Relaxed structures: Au5Cu

Films of Au5Cu were cut with (010) or (100) faces. Each has the bulk's composition, and bare surfaces. The in-plane lattice was held at the bulk's, and all atoms relaxed.

Au5Cu (Cmmm), relaxed in r2SCAN:
{"group": "Cmmm", "cell": {"a": 4.001, "b": 12.1, "c": 4.118}, "sites": [["Au", "2c", 0, 0.5, 0.5], ["Au", "4i", 0, 0.3399, 0], ["Au", "4j", 0, 0.1636, 0.5], ["Cu", "2a", 0, 0, 0]]}

Au5Cu (Cmmm), relaxed in PBEsol:
{"group": "Cmmm", "cell": {"a": 3.975, "b": 11.98, "c": 4.072}, "sites": [["Au", "2c", 0, 0.5, 0.5], ["Au", "4i", 0, 0.3392, 0], ["Au", "4j", 0, 0.1636, 0.5], ["Cu", "2a", 0, 0, 0]]}

Au5Cu (Cmmm), relaxed in r2SCAN+D3(BJ)-ATM:
{"group": "Cmmm", "cell": {"a": 3.991, "b": 12.061, "c": 4.107}, "sites": [["Au", "2c", 0, 0.5, 0.5], ["Au", "4i", 0, 0.3399, 0], ["Au", "4j", 0, 0.1636, 0.5], ["Cu", "2a", 0, 0, 0]]}

The (010) surface of Au5Cu (Cmmm), 12.2 Å film, relaxed in r2SCAN:
12
Lattice="4.1186 0 0 0 4.0011 0 0 0 23.0667" pbc="T T F"
Au 0 0 6.582
Au 2.059 2.001 6.568
Au 2.059 0 8.505
Cu 0 2.001 8.479
Au 0 0 10.44
Au 2.059 2.001 10.484
Au 2.059 0 12.583
Au 0 2.001 12.627
Cu 0 0 14.588
Au 2.059 2.001 14.562
Au 2.059 0 16.499
Au 0 2.001 16.485

The (010) surface of Au5Cu (Cmmm), 12.2 Å film, relaxed in PBEsol:
12
Lattice="4.0727 0 0 0 3.9744 0 0 0 23.0667" pbc="T T F"
Au 0 0 6.628
Au 2.036 1.987 6.62
Au 2.036 0 8.535
Cu 0 1.987 8.517
Au 0 0 10.462
Au 2.036 1.987 10.497
Au 2.036 0 12.57
Au 0 1.987 12.605
Cu 0 0 14.55
Au 2.036 1.987 14.532
Au 2.036 0 16.447
Au 0 1.987 16.439

The (100) surface of Au5Cu (Cmmm), 9.8 Å film, relaxed in r2SCAN:
30
Lattice="12.0995 0 0 0 4.1186 0 0 0 20.8663" pbc="T T F"
Au 1.964 0 6.439
Au 10.135 0 6.439
Au 0 2.059 6.413
Au 4.051 2.059 6.453
Au 8.048 2.059 6.453
Cu 6.05 0 6.682
Cu 0 0 8.364
Au 1.957 2.059 8.424
Au 6.05 2.059 8.436
Au 10.143 2.059 8.424
Au 4.077 0 8.457
Au 8.023 0 8.457
Au 1.903 0 10.433
Cu 6.05 0 10.433
Au 10.196 0 10.433
Au 0 2.059 10.433
Au 4.054 2.059 10.433
Au 8.045 2.059 10.433
Au 4.077 0 12.409
Au 8.023 0 12.409
Au 1.957 2.059 12.443
Au 6.05 2.059 12.431
Au 10.143 2.059 12.443
Cu 0 0 12.502
Cu 6.05 0 14.184
Au 1.964 0 14.427
Au 10.135 0 14.427
Au 4.051 2.059 14.414
Au 8.048 2.059 14.414
Au 0 2.059 14.454

The (100) surface of Au5Cu (Cmmm), 9.8 Å film, relaxed in PBEsol:
30
Lattice="11.9799 0 0 0 4.0727 0 0 0 20.8663" pbc="T T F"
Au 0 2.036 6.445
Au 1.951 0 6.466
Au 10.029 0 6.466
Au 4.011 2.036 6.481
Au 7.969 2.036 6.481
Cu 5.99 0 6.69
Cu 0 0 8.389
Au 1.942 2.036 8.436
Au 10.038 2.036 8.436
Au 4.031 0 8.467
Au 7.949 0 8.467
Au 5.99 2.036 8.454
Au 1.896 0 10.433
Cu 5.99 0 10.433
Au 10.084 0 10.433
Au 0 2.036 10.433
Au 4.011 2.036 10.433
Au 7.969 2.036 10.433
Au 4.031 0 12.399
Au 7.949 0 12.399
Au 1.942 2.036 12.431
Au 5.99 2.036 12.413
Au 10.038 2.036 12.431
Cu 0 0 12.477
Cu 5.99 0 14.176
Au 1.951 0 14.4
Au 10.029 0 14.4
Au 0 2.036 14.422
Au 4.011 2.036 14.385
Au 7.969 2.036 14.385

The (100) surface of Au5Cu (Cmmm), 9.8 Å film, relaxed in r2SCAN+D3(BJ)-ATM:
30
Lattice="12.0613 0 0 0 4.107 0 0 0 20.8663" pbc="T T F"
Au 1.962 0 6.444
Au 10.099 0 6.444
Au 0 2.054 6.418
Au 4.047 2.054 6.457
Au 8.014 2.054 6.457
Cu 6.031 0 6.687
Cu 0 0 8.371
Au 1.951 2.054 8.426
Au 6.031 2.054 8.449
Au 10.111 2.054 8.426
Au 4.062 0 8.463
Au 7.999 0 8.463
Au 1.897 0 10.433
Cu 6.031 0 10.433
Au 10.165 0 10.433
Au 0 2.054 10.433
Au 4.036 2.054 10.433
Au 8.025 2.054 10.433
Au 4.062 0 12.404
Au 7.999 0 12.404
Au 1.951 2.054 12.44
Au 6.031 2.054 12.417
Au 10.111 2.054 12.44
Cu 0 0 12.496
Cu 6.031 0 14.179
Au 1.962 0 14.422
Au 10.099 0 14.422
Au 0 2.054 14.448
Au 4.047 2.054 14.409
Au 8.014 2.054 14.409
